Crystal record: CsAsS2 (Cm)

This crystal was derived from CsBiSe2 (R3m) by replacing Se by S, then replacing Bi by As.

How was it computed?
We optimised the atoms and lattice with plane-wave PBEsol in our DFT code, keeping the symmetry. We then ran the hybrid HSE06 (our DFT code) on the result.

Computing times, on virtual CPUs of a shared AMD EPYC server
Method | k-points | One run
PBEsol (our DFT code) | 9×9×9 | 55 s on 1 CPU
HSE06 (our DFT code) | 5×5×5 | 64 s on 1 CPU
RPA@r2SCAN (VASP) | n/a | not given
One run is the wall time to compute the 4-atom cell from scratch, at fixed geometry with those k-points, plus any analysis of its bands, orbitals and charges, which differs between methods. The RPA's time for a cell covers about twenty starts of its program, on the primitive cell and several k-meshes, which count as one run.

A machine-learned potential finds that this structure, once disturbed, distorts and gains at least 32 meV per atom. The relaxed crystal lies within 0.1 Å of the higher symmetry R3m. In a test of crystals so near a higher symmetry, about one in twenty had stopped over 1 meV per atom short of its minimum. The formation energy's elemental references include the S8 molecule.

Where are the atoms?
The crystal is monoclinic (Cm). Its primitive cell in POSCAR format:
CsAsS2
1.0
1.9159 3.3184 0
1.9152 -3.318 0.0009
-1.9174 -1.1052 -7.8495
S Cs As
2 1 1
Direct
0.1192 0.5589 0.6794
0.5516 0.7748 0.3283
0.0001 0.9983 0.0019
0.3384 0.1726 0.5041

What is known of its stability?
At 0 K, PBEsol finds a vibration that is very soft or unstable. The RPA's numerical error is about 5 meV per atom in a crystal with a clear gap and 15 in one without, or at times three times that, so it doesn't resolve smaller differences. In RPA@r2SCAN (VASP), at the PBEsol geometry and so with some strain energy, this crystal's formation energy from the elements is −0.626 eV/atom.

What does the calculation predict?
Property | Method and value
Band gap (eV) | PBEsol gives 0.79, HSE06 gives 1.40
Formation energy (eV/atom) | PBEsol gives −0.555
Volume per atom (Å³) | PBEsol gives 24.95
Harmonic-mean electron mass (m_e) | PBEsol gives 0.205
Long-wavelength refractive index | PBEsol gives 3.19
Highest TO phonon at Γ (cm⁻¹) | PBEsol gives 271

In PBEsol the gap is indirect; the valence edge is mainly S p; the conduction edge is mainly As p and S s. r2SCAN in our DFT code has no result, as its relaxation didn't settle in 14 steps. The machine-learned potential MACE-MPA-0 has no result, as it relaxes the crystal to another structure. The cohesive energies that follow leave out zero-point motion and spin-orbit coupling. Auxiliary-field quantum Monte Carlo (AFQMC, in our DFT code with VASP) gives a cohesive energy of 3.00 ± 0.05 eV/atom at the PBEsol geometry, while PBEsol gives 3.28, r2SCAN gives 2.91, Hartree-Fock gives 0.85 and the RPA on Hartree-Fock's orbitals gives 2.49.